Relaxed structures: TaNbW2

Biaxial strain was applied to TaNbW2 in the (001) plane. Positive strain is tensile. Indices refer to the conventional cell of the ordered crystal (P2/m). The atoms and the rest of the lattice relaxed, so that the only stress is the imposed one.

TaNbW2 (P2/m), -2% biaxial strain in the (001) plane, relaxed in PBEsol (VASP):
{"group": "P2/m", "cell": {"a": 2.731, "b": 4.432, "c": 5.428, "beta": 99.0}, "sites": [["Nb", "1g", 0.5, 0, 0.5], ["Ta", "1a", 0, 0, 0], ["W", "2n", 0.2541, 0.5, 0.7498]]}

TaNbW2 (P2/m), -1% biaxial strain in the (001) plane, relaxed in PBEsol (VASP):
{"group": "P2/m", "cell": {"a": 2.759, "b": 4.477, "c": 5.366, "beta": 99.52}, "sites": [["Nb", "1g", 0.5, 0, 0.5], ["Ta", "1a", 0, 0, 0], ["W", "2n", 0.2538, 0.5, 0.7499]]}

TaNbW2 (P2/m), +1% biaxial strain in the (001) plane, relaxed in PBEsol (VASP):
{"group": "P2/m", "cell": {"a": 2.814, "b": 4.568, "c": 5.258, "beta": 100.25}, "sites": [["Nb", "1g", 0.5, 0, 0.5], ["Ta", "1a", 0, 0, 0], ["W", "2n", 0.2533, 0.5, 0.7502]]}

TaNbW2 (P2/m), +2% biaxial strain in the (001) plane, relaxed in PBEsol (VASP):
{"group": "P2/m", "cell": {"a": 2.842, "b": 4.613, "c": 5.213, "beta": 100.39}, "sites": [["Nb", "1g", 0.5, 0, 0.5], ["Ta", "1a", 0, 0, 0], ["W", "2n", 0.253, 0.5, 0.7503]]}

TaNbW2 (P2/m), +2% biaxial strain in the (001) plane, other dimensions held, relaxed in PBEsol (VASP):
{"group": "P2/m", "cell": {"a": 2.842, "b": 4.613, "c": 5.31, "beta": 100.17}, "sites": [["Nb", "1g", 0.5, 0, 0.5], ["Ta", "1a", 0, 0, 0], ["W", "2n", 0.2533, 0.5, 0.7503]]}
